Monoclinic PdNi3Ge4 from first principles

The starting structure is that of NiGe (Pnma), with 1/4 of the Ni replaced by Pd in one ordered arrangement.

How was it computed?
The geometry is from PBE (VASP, 500 eV cutoff) under symmetry constraints. Values from the machine-learned potential MACE-MPA-0 follow a separate relaxation.

Computing times, on virtual CPUs of a shared server
Method | k-points | One run
PBE (VASP) | 5×9×3 | 2.9 min on 8 CPUs
r2SCAN (VASP) | 5×9×3 | 4.9 min on 16 CPUs
MACE-MPA-0 | n/a | under 1 s on 1 CPU
One run is the wall time to compute the 16-atom cell from scratch, at fixed geometry with those k-points, plus any analysis of its bands, orbitals and charges, which differs between methods.

The density of states is a broadened average over interpolated bands, and can be 20% or more from the value at the Fermi level itself. The properties listed below are for a state with no moment on Ni.

What does the calculation predict?
Method | Formation energy (eV/atom) | Volume per atom (Å³) | Bulk modulus (GPa) | Density of states within 0.4 eV of E_F (states/eV per atom)
PBE | −0.326 | 14.48 | n/a | 0.34
MACE-MPA-0 | −0.326 | 14.42 | 120 | n/a

It has no band gap in PBE.

What is known of its stability?
At 0 K, MACE-MPA-0 finds no imaginary vibration in a supercell of 64 atoms.

Where are the atoms?
The crystal is monoclinic (P21/m). Its primitive cell in POSCAR format:
PdNi3Ge4
1.0
5.9768 0 -0.0115
0 3.4925 0
-0.0213 0 11.0989
Ni Ge Pd
6 8 2
Direct
0.6951 0.75 0.2514
0.8119 0.75 0.0013
0.19 0.25 0.4946
0.3049 0.25 0.7486
0.81 0.75 0.5054
0.1881 0.25 0.9987
0.0684 0.75 0.3487
0.9047 0.25 0.1503
0.4234 0.75 0.0891
0.5967 0.25 0.4094
0.0953 0.75 0.8497
0.9316 0.25 0.6513
0.4033 0.75 0.5906
0.5766 0.25 0.9109
0.3123 0.25 0.2484
0.6877 0.75 0.7516